Relaxed structures: SrNiSi3

In SrNiSi3, a fraction x of the Si atoms was replaced by Ge. Every composition used one cell of 10 atoms with 6 of these sites, and the atoms and the lattice relaxed.

SrNiSi3 (Fmm2), relaxed in HSE12s:
{"group": "Fmm2", "cell": {"a": 5.855, "b": 5.869, "c": 9.79}, "sites": [["Ni", "4a", 0, 0, 0.3536], ["Si", "4a", 0, 0, 0.5965], ["Si", "8b", 0.25, 0.25, 0.2493], ["Sr", "4a", 0, 0, 0.0001]]}

Sr2Ni2Si5Ge (Amm2), relaxed in PBEsol:
{"group": "Amm2", "cell": {"a": 5.891, "b": 5.897, "c": 9.77}, "sites": [["Ge", "2a", 0, 0, 0.4062], ["Ni", "2a", 0, 0, 0.6505], ["Ni", "2b", 0.5, 0, 0.1457], ["Si", "2b", 0.5, 0, 0.9067], ["Si", "8f", 0.2564, 0.2442, 0.7493], ["Sr", "2a", 0, 0, 0.0006], ["Sr", "2b", 0.5, 0, 0.4959]]}

Sr2Ni2Si5Ge (Amm2), relaxed in HSE12s:
{"group": "Amm2", "cell": {"a": 5.896, "b": 5.902, "c": 9.865}, "sites": [["Ge", "2a", 0, 0, 0.404], ["Ni", "2a", 0, 0, 0.6519], ["Ni", "2b", 0.5, 0, 0.1469], ["Si", "2b", 0.5, 0, 0.9045], ["Si", "8f", 0.2565, 0.2442, 0.7492], ["Sr", "2a", 0, 0, 0.0016], ["Sr", "2b", 0.5, 0, 0.4966]]}

SrNiSiGe2 (Fmm2), relaxed in r2SCAN:
{"group": "Fmm2", "cell": {"a": 6.121, "b": 6.125, "c": 9.781}, "sites": [["Ge", "8b", 0.25, 0.25, 0.2493], ["Ni", "4a", 0, 0, 0.3581], ["Si", "4a", 0, 0, 0.5916], ["Sr", "4a", 0, 0, 0.0004]]}

SrNiSiGe2 (Fmm2), relaxed in PBEsol:
{"group": "Fmm2", "cell": {"a": 6.072, "b": 6.075, "c": 9.728}, "sites": [["Ge", "8b", 0.25, 0.25, 0.2495], ["Ni", "4a", 0, 0, 0.3581], ["Si", "4a", 0, 0, 0.5906], ["Sr", "4a", 0, 0, 0.0011]]}

SrNiSiGe2 (Fmm2), relaxed in HSE06:
{"group": "Fmm2", "cell": {"a": 6.076, "b": 6.086, "c": 9.859}, "sites": [["Ge", "8b", 0.25, 0.25, 0.2493], ["Ni", "4a", 0, 0, 0.3585], ["Si", "4a", 0, 0, 0.5907], ["Sr", "4a", 0, 0, 0.0008]]}

SrNiSiGe2 (Fmm2), relaxed in HSE12s:
{"group": "Fmm2", "cell": {"a": 6.068, "b": 6.078, "c": 9.843}, "sites": [["Ge", "8b", 0.25, 0.25, 0.2494], ["Ni", "4a", 0, 0, 0.3582], ["Si", "4a", 0, 0, 0.5912], ["Sr", "4a", 0, 0, 0.0005]]}

Sr2Ni2SiGe5 (Amm2), relaxed in HSE12s:
{"group": "Amm2", "cell": {"a": 6.103, "b": 6.108, "c": 9.924}, "sites": [["Ge", "2a", 0, 0, 0.4098], ["Ge", "8f", 0.255, 0.2464, 0.7491], ["Ni", "2a", 0, 0, 0.6489], ["Ni", "2b", 0.5, 0, 0.1415], ["Si", "2b", 0.5, 0, 0.9093], ["Sr", "2a", 0, 0, 0], ["Sr", "2b", 0.5, 0, 0.4966]]}

SrNiGe3 (Fmm2), relaxed in r2SCAN:
{"group": "Fmm2", "cell": {"a": 6.172, "b": 6.174, "c": 9.965}, "sites": [["Ge", "4a", 0, 0, 0.5891], ["Ge", "8b", 0.25, 0.25, 0.2523], ["Ni", "4a", 0, 0, 0.3517], ["Sr", "4a", 0, 0, 0.0033]]}

SrNiGe3 (Fmm2), relaxed in PBEsol:
{"group": "Fmm2", "cell": {"a": 6.126, "b": 6.127, "c": 9.901}, "sites": [["Ge", "4a", 0, 0, 0.5882], ["Ge", "8b", 0.25, 0.25, 0.2524], ["Ni", "4a", 0, 0, 0.352], ["Sr", "4a", 0, 0, 0.0036]]}

SrNiGe3 (Fmm2), relaxed in HSE06:
{"group": "Fmm2", "cell": {"a": 6.145, "b": 6.15, "c": 10.013}, "sites": [["Ge", "4a", 0, 0, 0.5893], ["Ge", "8b", 0.25, 0.25, 0.2522], ["Ni", "4a", 0, 0, 0.3519], ["Sr", "4a", 0, 0, 0.003]]}

SrNiGe3 (Fmm2), relaxed in HSE12s:
{"group": "Fmm2", "cell": {"a": 6.141, "b": 6.143, "c": 9.995}, "sites": [["Ge", "4a", 0, 0, 0.5899], ["Ge", "8b", 0.25, 0.25, 0.2524], ["Ni", "4a", 0, 0, 0.3513], ["Sr", "4a", 0, 0, 0.0027]]}
